Relaxed structures: WMo3S4Se2Te2

The Se and Te atoms of WMo3S4Se2Te2 were arranged in different patterns on the sites that they share. All patterns used one cell of 24 atoms with 8 of these sites, and the atoms and the lattice relaxed.

WMo3S4Se2Te2 (P3m1), P3m1 order with 0% unlike pairs, relaxed in r2SCAN+D3(BJ) (VASP):
{"group": "P3m1", "cell": {"a": 3.283, "c": 25.972}, "sites": [["Mo", "1a", 0, 0, 0.4878], ["Mo", "1b", "1/3", "2/3", 0.2455], ["Mo", "1b", "1/3", "2/3", 0.7442], ["S", "1b", "1/3", "2/3", 0.0609], ["S", "1b", "1/3", "2/3", 0.4293], ["S", "1b", "1/3", "2/3", 0.5463], ["S", "1b", "1/3", "2/3", 0.9435], ["Se", "1a", 0, 0, 0.1815], ["Se", "1a", 0, 0, 0.3096], ["Te", "1a", 0, 0, 0.6711], ["Te", "1a", 0, 0, 0.8173], ["W", "1a", 0, 0, 0.0022]]}

WMo3S4Se2Te2 (P3m1), P3m1 order with 0% unlike pairs, relaxed in rev-vdW-DF2 (Quantum ESPRESSO):
{"group": "P3m1", "cell": {"a": 3.289, "c": 26.044}, "sites": [["Mo", "1a", 0, 0, 0.5122], ["Mo", "1c", "2/3", "1/3", 0.2558], ["Mo", "1c", "2/3", "1/3", 0.7545], ["S", "1c", "2/3", "1/3", 0.0568], ["S", "1c", "2/3", "1/3", 0.4533], ["S", "1c", "2/3", "1/3", 0.5711], ["S", "1c", "2/3", "1/3", 0.9386], ["Se", "1a", 0, 0, 0.6903], ["Se", "1a", 0, 0, 0.8188], ["Te", "1a", 0, 0, 0.1822], ["Te", "1a", 0, 0, 0.3293], ["W", "1a", 0, 0, 0.9977]]}

WMo3S4Se2Te2 (P3m1), P3m1 order with 8% unlike pairs, relaxed in r2SCAN+D3(BJ) (VASP):
{"group": "P3m1", "cell": {"a": 3.284, "c": 51.885}, "sites": [["Mo", "1a", 0, 0, 0.248], ["Mo", "1a", 0, 0, 0.7481], ["Mo", "1b", "1/3", "2/3", 0.119], ["Mo", "1b", "1/3", "2/3", 0.3688], ["Mo", "1b", "1/3", "2/3", 0.6195], ["Mo", "1b", "1/3", "2/3", 0.8768], ["S", "1b", "1/3", "2/3", 0.0273], ["S", "1b", "1/3", "2/3", 0.2187], ["S", "1b", "1/3", "2/3", 0.2773], ["S", "1b", "1/3", "2/3", 0.4689], ["S", "1b", "1/3", "2/3", 0.5276], ["S", "1b", "1/3", "2/3", 0.7189], ["S", "1b", "1/3", "2/3", 0.7774], ["S", "1b", "1/3", "2/3", 0.9686], ["Se", "1a", 0, 0, 0.0873], ["Se", "1a", 0, 0, 0.337], ["Se", "1a", 0, 0, 0.5877], ["Se", "1a", 0, 0, 0.9086], ["Te", "1a", 0, 0, 0.1559], ["Te", "1a", 0, 0, 0.4056], ["Te", "1a", 0, 0, 0.6563], ["Te", "1a", 0, 0, 0.84], ["W", "1a", 0, 0, 0.4983], ["W", "1a", 0, 0, 0.998]]}

WMo3S4Se2Te2 (P3m1), P3m1 order with 8% unlike pairs, relaxed in rev-vdW-DF2 (Quantum ESPRESSO):
{"group": "P3m1", "cell": {"a": 3.29, "c": 52.02}, "sites": [["Mo", "1a", 0, 0, 0.2479], ["Mo", "1a", 0, 0, 0.7481], ["Mo", "1b", "1/3", "2/3", 0.119], ["Mo", "1b", "1/3", "2/3", 0.3688], ["Mo", "1b", "1/3", "2/3", 0.6195], ["Mo", "1b", "1/3", "2/3", 0.8767], ["S", "1b", "1/3", "2/3", 0.0275], ["S", "1b", "1/3", "2/3", 0.2184], ["S", "1b", "1/3", "2/3", 0.2774], ["S", "1b", "1/3", "2/3", 0.4687], ["S", "1b", "1/3", "2/3", 0.5278], ["S", "1b", "1/3", "2/3", 0.7187], ["S", "1b", "1/3", "2/3", 0.7776], ["S", "1b", "1/3", "2/3", 0.9684], ["Se", "1a", 0, 0, 0.0872], ["Se", "1a", 0, 0, 0.3369], ["Se", "1a", 0, 0, 0.5876], ["Se", "1a", 0, 0, 0.9086], ["Te", "1a", 0, 0, 0.1561], ["Te", "1a", 0, 0, 0.4059], ["Te", "1a", 0, 0, 0.6566], ["Te", "1a", 0, 0, 0.8397], ["W", "1a", 0, 0, 0.4982], ["W", "1a", 0, 0, 0.9979]]}

WMo3S4Se2Te2 (P3m1), P3m1 order with 4% unlike pairs, relaxed in r2SCAN+D3(BJ) (VASP):
{"group": "P3m1", "cell": {"a": 3.283, "c": 51.954}, "sites": [["Mo", "1a", 0, 0, 0.2493], ["Mo", "1a", 0, 0, 0.7492], ["Mo", "1b", "1/3", "2/3", 0.1284], ["Mo", "1b", "1/3", "2/3", 0.3707], ["Mo", "1b", "1/3", "2/3", 0.6212], ["Mo", "1b", "1/3", "2/3", 0.8697], ["S", "1b", "1/3", "2/3", 0.0283], ["S", "1b", "1/3", "2/3", 0.22], ["S", "1b", "1/3", "2/3", 0.2785], ["S", "1b", "1/3", "2/3", 0.463], ["S", "1b", "1/3", "2/3", 0.5217], ["S", "1b", "1/3", "2/3", 0.72], ["S", "1b", "1/3", "2/3", 0.7785], ["S", "1b", "1/3", "2/3", 0.9697], ["Se", "1a", 0, 0, 0.1601], ["Se", "1a", 0, 0, 0.3386], ["Se", "1a", 0, 0, 0.4027], ["Se", "1a", 0, 0, 0.838], ["Te", "1a", 0, 0, 0.0916], ["Te", "1a", 0, 0, 0.5847], ["Te", "1a", 0, 0, 0.6577], ["Te", "1a", 0, 0, 0.9065], ["W", "1a", 0, 0, 0.4923], ["W", "1a", 0, 0, 0.999]]}

WMo3S4Se2Te2 (P3m1), P3m1 order with 4% unlike pairs, relaxed in rev-vdW-DF2 (Quantum ESPRESSO):
{"group": "P3m1", "cell": {"a": 3.289, "c": 52.094}, "sites": [["Mo", "1a", 0, 0, 0.2493], ["Mo", "1a", 0, 0, 0.7492], ["Mo", "1b", "1/3", "2/3", 0.1284], ["Mo", "1b", "1/3", "2/3", 0.3706], ["Mo", "1b", "1/3", "2/3", 0.6211], ["Mo", "1b", "1/3", "2/3", 0.8698], ["S", "1b", "1/3", "2/3", 0.0286], ["S", "1b", "1/3", "2/3", 0.2199], ["S", "1b", "1/3", "2/3", 0.2787], ["S", "1b", "1/3", "2/3", 0.4627], ["S", "1b", "1/3", "2/3", 0.5218], ["S", "1b", "1/3", "2/3", 0.7198], ["S", "1b", "1/3", "2/3", 0.7787], ["S", "1b", "1/3", "2/3", 0.9695], ["Se", "1a", 0, 0, 0.1602], ["Se", "1a", 0, 0, 0.3385], ["Se", "1a", 0, 0, 0.4027], ["Se", "1a", 0, 0, 0.838], ["Te", "1a", 0, 0, 0.0913], ["Te", "1a", 0, 0, 0.5844], ["Te", "1a", 0, 0, 0.6579], ["Te", "1a", 0, 0, 0.9069], ["W", "1a", 0, 0, 0.4922], ["W", "1a", 0, 0, 0.9991]]}
